Relaxed structures: NbTe2

Films of NbTe2 with (010) faces were cut to different thicknesses. Each has the bulk's composition, and bare surfaces. The in-plane lattice was held at the bulk's, and all atoms relaxed.

NbTe2 (C2/m), relaxed in PBEsol:
{"group": "C2/m", "cell": {"a": 14.523, "b": 3.602, "c": 9.286, "beta": 110.12}, "sites": [["Nb", "2a", 0, 0, 0], ["Nb", "4i", 0.1367, 0.5, 0.2876], ["Te", "4i", 0.0006, 0, 0.3089], ["Te", "4i", 0.1507, 0.5, 0.009], ["Te", "4i", 0.2033, 0.5, 0.6182]]}

The (010) surface of NbTe2 (C2/m), 5.4 Å film, relaxed in PBEsol:
27
Lattice="14.3002 0.0588 0 -2.8218 8.8468 0 0 0 16.6056" pbc="T T F"
Te 1.732 0.817 6.225
Te 6.861 2.171 6.225
Te 10.325 3.806 6.226
Te 1.153 5.099 6.226
Te 4.617 6.734 6.225
Te 9.746 8.088 6.225
Nb 11.446 1.524 7.021
Nb 5.739 4.453 7.021
Nb 0.032 7.382 7.021
Nb 0 0 8.303
Te 9.362 0.28 8.303
Te -0.77 2.708 8.303
Nb 8.594 2.989 8.303
Te 3.656 3.209 8.303
Te 7.823 5.696 8.303
Nb 2.884 5.917 8.303
Te 12.248 6.198 8.303
Te 2.116 8.625 8.303
Nb 11.446 1.524 9.585
Nb 5.739 4.453 9.585
Nb 0.032 7.382 9.585
Te 1.732 0.817 10.38
Te 6.861 2.171 10.381
Te 10.325 3.806 10.38
Te 1.153 5.099 10.38
Te 4.617 6.734 10.381
Te 9.746 8.088 10.38

The (010) surface of NbTe2 (C2/m), 7.2 Å film, relaxed in PBEsol:
36
Lattice="14.3002 0.0588 0 -2.8218 8.8468 0 0 0 18.4083" pbc="T T F"
Te 10.364 3.835 6.122
Te 1.114 5.071 6.122
Te 6.68 1.989 6.186
Te 4.799 6.917 6.186
Te 1.561 0.595 6.287
Te 9.917 8.311 6.287
Nb 5.739 4.453 6.882
Nb 11.527 1.661 7.055
Nb -0.049 7.245 7.055
Nb 8.327 3.085 8.002
Nb 3.152 5.821 8.002
Te 3.746 3.162 8.12
Te 7.733 5.743 8.12
Te 9.67 0.53 8.433
Te 1.808 8.376 8.433
Te 13.413 2.714 8.537
Te -1.934 6.192 8.537
Nb 0 0 8.77
Nb 5.739 4.453 9.638
Te 6.627 1.798 9.871
Te 4.852 7.108 9.871
Te 10.369 3.982 9.975
Te 1.109 4.924 9.975
Te 1.994 1.291 10.288
Te 9.485 7.615 10.288
Nb 11.713 1.427 10.407
Nb -0.234 7.479 10.407
Nb 8.512 2.851 11.354
Nb 2.966 6.055 11.354
Nb 0 0 11.527
Te 4.178 3.858 12.121
Te 7.3 5.048 12.121
Te 13.36 2.523 12.222
Te -1.881 6.383 12.222
Te 9.675 0.677 12.287
Te 1.803 8.229 12.287
